Relaxed structures: SiGeO4

Biaxial strain was applied to SiGeO4 in the (001) plane. Positive strain is tensile. Indices refer to the conventional cell of the ordered crystal (P21/c). On the tetragonal axes of the simpler crystal in which Ge and Si aren't told apart, (001) is of the type {101}. The atoms and the rest of the lattice relaxed, so that the only stress is the imposed one.

SiGeO4 (P21/c), +0.75% biaxial strain in the (001) plane, relaxed in r2SCAN (VASP):
{"group": "P2_1/c", "cell": {"a": 5.143, "b": 4.34, "c": 5.098, "beta": 114.37}, "sites": [["Ge", "2d", 0.5, 0, 0.5], ["O", "4e", 0.1418, 0.7011, 0.835], ["O", "4e", 0.3361, 0.1816, 0.1391], ["Si", "2a", 0, 0, 0]]}

SiGeO4 (P21/c), +0.75% biaxial strain in the (001) plane, relaxed in PBE (VASP):
{"group": "P2_1/c", "cell": {"a": 5.208, "b": 4.401, "c": 5.163, "beta": 114.64}, "sites": [["Ge", "2d", 0.5, 0, 0.5], ["O", "4e", 0.1418, 0.7003, 0.8336], ["O", "4e", 0.3351, 0.18, 0.139], ["Si", "2a", 0, 0, 0]]}

SiGeO4 (P21/c), +1.5% biaxial strain in the (001) plane, relaxed in r2SCAN (VASP):
{"group": "P2_1/c", "cell": {"a": 5.181, "b": 4.373, "c": 5.093, "beta": 114.72}, "sites": [["Ge", "2d", 0.5, 0, 0.5], ["O", "4e", 0.1421, 0.6996, 0.8351], ["O", "4e", 0.3356, 0.1809, 0.1388], ["Si", "2a", 0, 0, 0]]}

SiGeO4 (P21/c), +1.5% biaxial strain in the (001) plane, relaxed in PBE (VASP):
{"group": "P2_1/c", "cell": {"a": 5.246, "b": 4.433, "c": 5.16, "beta": 115.03}, "sites": [["Ge", "2d", 0.5, 0, 0.5], ["O", "4e", 0.1422, 0.6988, 0.8335], ["O", "4e", 0.3345, 0.1793, 0.1388], ["Si", "2a", 0, 0, 0]]}

SiGeO4 (P21/c), +2.25% biaxial strain in the (001) plane, relaxed in r2SCAN (VASP):
{"group": "P2_1/c", "cell": {"a": 5.219, "b": 4.405, "c": 5.089, "beta": 115.08}, "sites": [["Ge", "2d", 0.5, 0, 0.5], ["O", "4e", 0.1424, 0.6981, 0.8352], ["O", "4e", 0.335, 0.1801, 0.1385], ["Si", "2a", 0, 0, 0]]}

SiGeO4 (P21/c), +2.25% biaxial strain in the (001) plane, relaxed in PBE (VASP):
{"group": "P2_1/c", "cell": {"a": 5.285, "b": 4.466, "c": 5.159, "beta": 115.43}, "sites": [["Ge", "2d", 0.5, 0, 0.5], ["O", "4e", 0.1425, 0.6972, 0.8334], ["O", "4e", 0.3339, 0.1785, 0.1386], ["Si", "2a", 0, 0, 0]]}

SiGeO4 (P21/c), +2.25% biaxial strain in the (001) plane, other dimensions held, relaxed in r2SCAN (VASP):
{"group": "P2_1/c", "cell": {"a": 5.22, "b": 4.405, "c": 5.124, "beta": 114.49}, "sites": [["Ge", "2d", 0.5, 0, 0.5], ["O", "4e", 0.1423, 0.6986, 0.8346], ["O", "4e", 0.3353, 0.1802, 0.1392], ["Si", "2a", 0, 0, 0]]}

SiGeO4 (P21/c), +2.25% biaxial strain in the (001) plane, other dimensions held, relaxed in PBE (VASP):
{"group": "P2_1/c", "cell": {"a": 5.285, "b": 4.466, "c": 5.188, "beta": 114.74}, "sites": [["Ge", "2d", 0.5, 0, 0.5], ["O", "4e", 0.1423, 0.6977, 0.833], ["O", "4e", 0.3342, 0.1784, 0.1391], ["Si", "2a", 0, 0, 0]]}
